Relaxed structures: SnCdO2

The Cd and Sn atoms of SnCdO2 were arranged in different patterns on the sites that they share. All patterns used one cell of 12 atoms with 6 of these sites, and the atoms and the lattice relaxed.

SnCdO2 (Cm), Cm order with 100% unlike pairs, relaxed in PBE (VASP):
{"group": "Cm", "cell": {"a": 14.91, "b": 5.627, "c": 5.59, "beta": 99.94}, "sites": [["Cd", "2a", 0.134, 0, 0.9906], ["Cd", "2a", 0.2053, 0.5, 0.6892], ["Cd", "2a", 0.3675, 0, 0.0063], ["O", "4b", 0.0758, 0.2509, 0.6531], ["O", "4b", 0.253, 0.2581, 0.0144], ["O", "4b", 0.4189, 0.2596, 0.3426], ["Sn", "2a", 0.0343, 0, 0.3728], ["Sn", "2a", 0.296, 0.5, 0.2909], ["Sn", "2a", 0.4673, 0, 0.6298]]}

SnCdO2 (I4mm), relaxed in PBE (VASP):
{"group": "I4mm", "cell": {"a": 3.929, "c": 9.768}, "sites": [["Cd", "2a", 0, 0, 0.5955], ["O", "4b", 0, 0.5, 0.4717], ["Sn", "2a", 0, 0, 0.8797]]}

SnCdO2 (Cm), Cm order with 33% unlike pairs, relaxed in PBE (VASP):
{"group": "Cm", "cell": {"a": 14.924, "b": 5.687, "c": 5.625, "beta": 99.96}, "sites": [["Cd", "2a", 0.2233, 0.5, 0.704], ["Cd", "2a", 0.3032, 0.5, 0.3212], ["Cd", "2a", 0.3761, 0, 0.0134], ["O", "4b", 0.0861, 0.2338, 0.6885], ["O", "4b", 0.253, 0.2403, 0.0145], ["O", "4b", 0.4425, 0.2443, 0.3345], ["Sn", "2a", 0.0432, 0, 0.3887], ["Sn", "2a", 0.1502, 0, 0.9799], ["Sn", "2a", 0.475, 0, 0.6269]]}
